Relaxed structures: MgInBr3

Films of MgInBr3 with (001) faces were cut to different thicknesses. Each has the bulk's composition, and bare surfaces. The in-plane lattice was held at the bulk's, and all atoms relaxed.

MgInBr3 (Pnma), relaxed in r2SCAN (VASP):
{"group": "Pnma", "cell": {"a": 9.603, "b": 3.949, "c": 15.472}, "sites": [["Br", "4c", 0.0224, 0.25, 0.5998], ["Br", "4c", 0.1762, 0.25, 0.0016], ["Br", "4c", 0.2301, 0.75, 0.7921], ["In", "4c", 0.0162, 0.75, 0.174], ["Mg", "4c", 0.1593, 0.25, 0.4462]]}

The (001) surface of MgInBr3 (Pnma), 7.6 Å film, relaxed in r2SCAN (VASP):
10
Lattice="9.6108 0 0 0 3.9483 0 0 0 19.4171" pbc="T T F"
Br 2.563 0.987 6.48
In 4.729 2.961 7.096
Br 9.342 2.961 8.16
Mg 1.438 0.987 8.843
Br 6.501 0.987 9.748
Br 3.11 2.961 9.669
Mg 8.173 2.961 10.575
Br 0.269 0.987 11.257
In 4.882 0.987 12.322
Br 7.048 2.961 12.938

The (001) surface of MgInBr3 (Pnma), 7.6 Å film, relaxed in PBEsol (VASP):
10
Lattice="9.3802 0 0 0 3.9095 0 0 0 19.4171" pbc="T T F"
Br 2.584 0.977 6.522
In 4.736 2.932 7.185
Br 9.11 2.932 8.149
Mg 1.424 0.977 8.85
Br 6.305 0.977 9.7
Br 3.075 2.932 9.717
Mg 7.956 2.932 10.567
Br 0.27 0.977 11.268
In 4.644 0.977 12.232
Br 6.796 2.932 12.895

The (001) surface of MgInBr3 (Pnma), 15.1 Å film, relaxed in r2SCAN (VASP):
20
Lattice="9.6108 0 0 0 3.9483 0 0 0 26.9759" pbc="T T F"
Br 2.625 0.987 6.397
In 4.798 2.961 7.043
Br 9.378 2.961 8.059
Mg 1.477 0.987 8.731
Br 6.507 0.987 9.615
Br 3.119 2.961 9.601
Mg 8.118 2.961 10.43
Br 0.254 0.987 11.153
In 4.714 0.987 12.326
Br 7.064 2.961 12.833
Br 2.259 2.961 14.143
In 9.519 0.987 14.65
Br 5.06 0.987 15.823
Mg 3.313 2.961 16.546
Br 1.702 0.987 17.361
Br 7.924 2.961 17.375
Mg 6.282 0.987 18.245
Br 4.572 2.961 18.917
In 9.603 2.961 19.933
Br 7.43 0.987 20.579

The (001) surface of MgInBr3 (Pnma), 15.1 Å film, relaxed in PBEsol (VASP):
20
Lattice="9.3802 0 0 0 3.9095 0 0 0 26.9759" pbc="T T F"
Br 2.641 0.977 6.507
In 4.795 2.932 7.213
Br 9.139 2.932 8.128
Mg 1.464 0.977 8.808
Br 6.297 0.977 9.689
Br 3.075 2.932 9.729
Mg 7.905 2.932 10.508
Br 0.254 0.977 11.234
In 4.465 0.977 12.396
Br 6.866 2.932 12.909
Br 2.176 2.932 14.067
In 9.155 0.977 14.58
Br 4.944 0.977 15.742
Mg 3.215 2.932 16.468
Br 7.765 2.932 17.246
Br 1.607 0.977 17.287
Mg 6.154 0.977 18.168
Br 4.449 2.932 18.848
In 0.105 2.932 19.763
Br 7.331 0.977 20.468

The (001) surface of MgInBr3 (Pnma), 22.7 Å film, relaxed in r2SCAN (VASP):
30
Lattice="9.6108 0 0 0 3.9483 0 0 0 34.5346" pbc="T T F"
Br 2.584 0.987 6.273
In 4.756 2.961 6.911
Br 9.345 2.961 7.942
Mg 1.442 0.987 8.615
Br 6.475 0.987 9.5
Br 3.085 2.961 9.48
Mg 8.087 2.961 10.315
Br 0.22 0.987 11.039
In 4.689 0.987 12.21
Br 7.034 2.961 12.721
Br 2.216 2.961 14.045
In 9.472 0.987 14.567
Br 5.023 0.987 15.722
Mg 3.275 2.961 16.433
Br 7.916 2.961 17.247
Br 1.695 0.987 17.288
Mg 6.336 0.987 18.102
Br 4.588 2.961 18.813
In 0.139 2.961 19.968
Br 7.395 0.987 20.49
Br 2.577 0.987 21.814
In 4.922 2.961 22.325
Br 9.391 2.961 23.496
Mg 1.524 0.987 24.22
Br 3.136 2.961 25.035
Br 6.526 0.987 25.055
Mg 8.169 2.961 25.92
Br 0.266 0.987 26.593
In 4.855 0.987 27.624
Br 7.027 2.961 28.261

The (001) surface of MgInBr3 (Pnma), 22.7 Å film, relaxed in PBEsol (VASP):
30
Lattice="9.3802 0 0 0 3.9095 0 0 0 34.5346" pbc="T T F"
Br 2.619 0.977 6.51
In 4.774 2.932 7.211
Br 9.116 2.932 8.128
Mg 1.439 0.977 8.81
Br 6.273 0.977 9.688
Br 3.052 2.932 9.73
Mg 7.882 2.932 10.507
Br 0.228 0.977 11.234
In 4.433 0.977 12.386
Br 6.839 2.932 12.906
Br 2.13 2.932 14.055
In 9.097 0.977 14.597
Br 4.909 0.977 15.724
Mg 3.169 2.932 16.435
Br 7.777 2.932 17.223
Br 1.603 0.977 17.312
Mg 6.211 0.977 18.1
Br 4.471 2.932 18.811
In 0.284 2.932 19.937
Br 7.251 0.977 20.479
Br 2.541 0.977 21.628
In 4.947 2.932 22.149
Br 9.153 2.932 23.301
Mg 1.498 0.977 24.028
Br 6.328 0.977 24.805
Br 3.107 2.932 24.847
Mg 7.941 2.932 25.725
Br 0.264 0.977 26.407
In 4.607 0.977 27.324
Br 6.761 2.932 28.024
